Relaxed structures: LaYTa2O8

In LaYTa2O8, one Y atom in 4 was replaced by Sr or Zr. All runs used one cell of 48 atoms, in which the atoms and the lattice relaxed.

LaYTa2O8 (C2), relaxed in PBE:
{"group": "C2", "cell": {"a": 7.165, "b": 11.325, "c": 5.148, "beta": 130.1}, "sites": [["La", "2b", 0, 0.6322, 0.5], ["O", "4c", 0.1413, 0.2081, 0.3957], ["O", "4c", 0.1635, 0.7965, 0.9242], ["O", "4c", 0.2361, 0.9656, 0.4568], ["O", "4c", 0.2409, 0.03, 0.9488], ["Ta", "2a", 0, 0.9001, 0], ["Ta", "2b", 0, 0.0994, 0.5], ["Y", "2a", 0, 0.3681, 0]]}

Sr substituting for Y in LaYTa2O8 (C2), 1 in 4, relaxed in PBE:
{"group": "C2", "cell": {"a": 15.983, "b": 11.409, "c": 7.904, "beta": 115.41}, "sites": [["La", "4c", 0.1251, 0.3808, 0.8739], ["La", "4c", 0.1256, 0.8826, 0.3767], ["O", "4c", 0.0018, 0.7272, 0.216], ["O", "4c", 0.0041, 0.2131, 0.7329], ["O", "4c", 0.0285, 0.4527, 0.3127], ["O", "4c", 0.0295, 0.9601, 0.8309], ["O", "4c", 0.1, 0.046, 0.5619], ["O", "4c", 0.1026, 0.551, 0.0626], ["O", "4c", 0.1163, 0.2788, 0.1402], ["O", "4c", 0.1261, 0.7808, 0.6573], ["O", "4c", 0.1294, 0.2786, 0.6027], ["O", "4c", 0.1436, 0.7847, 0.1178], ["O", "4c", 0.1464, 0.048, 0.1899], ["O", "4c", 0.159, 0.5394, 0.6973], ["O", "4c", 0.2218, 0.4554, 0.4159], ["O", "4c", 0.2226, 0.9589, 0.9201], ["O", "4c", 0.2403, 0.2122, 0.0098], ["O", "4c", 0.2473, 0.7142, 0.519], ["Sr", "2b", 0, 0.6179, 0.5], ["Ta", "2a", 0, 0.6489, 0], ["Ta", "2b", 0, 0.1498, 0.5], ["Ta", "4c", 0.1256, 0.3471, 0.3723], ["Ta", "4c", 0.1263, 0.8523, 0.8804], ["Ta", "4c", 0.2482, 0.1494, 0.246], ["Y", "2a", 0, 0.1183, 0], ["Y", "4c", 0.2485, 0.119, 0.7486]]}

Zr substituting for Y in LaYTa2O8 (C2), 1 in 4, spin-polarized, relaxed in PBE:
{"group": "C2", "cell": {"a": 15.807, "b": 11.256, "c": 7.903, "beta": 116.03}, "sites": [["La", "4c", 0.1244, 0.3836, 0.8755], ["La", "4c", 0.1247, 0.8819, 0.3747], ["O", "4c", 0.0026, 0.7114, 0.2359], ["O", "4c", 0.0037, 0.2172, 0.7326], ["O", "4c", 0.0285, 0.9572, 0.8321], ["O", "4c", 0.0295, 0.4637, 0.3426], ["O", "4c", 0.1003, 0.5439, 0.0649], ["O", "4c", 0.1004, 0.0462, 0.5615], ["O", "4c", 0.1112, 0.7766, 0.6342], ["O", "4c", 0.1173, 0.281, 0.1438], ["O", "4c", 0.13, 0.7783, 0.1053], ["O", "4c", 0.1328, 0.2801, 0.6088], ["O", "4c", 0.1453, 0.5476, 0.6887], ["O", "4c", 0.151, 0.0462, 0.1874], ["O", "4c", 0.2209, 0.9566, 0.9142], ["O", "4c", 0.2218, 0.4612, 0.4226], ["O", "4c", 0.2468, 0.7183, 0.5169], ["O", "4c", 0.2491, 0.2161, 0.0214], ["Ta", "2a", 0, 0.6503, 0], ["Ta", "2b", 0, 0.1517, 0.5], ["Ta", "4c", 0.1243, 0.846, 0.8726], ["Ta", "4c", 0.1247, 0.3504, 0.3766], ["Ta", "4c", 0.2479, 0.6509, 0.7458], ["Y", "2a", 0, 0.1183, 0], ["Y", "4c", 0.2499, 0.6173, 0.2506], ["Zr", "2b", 0, 0.616, 0.5]]}
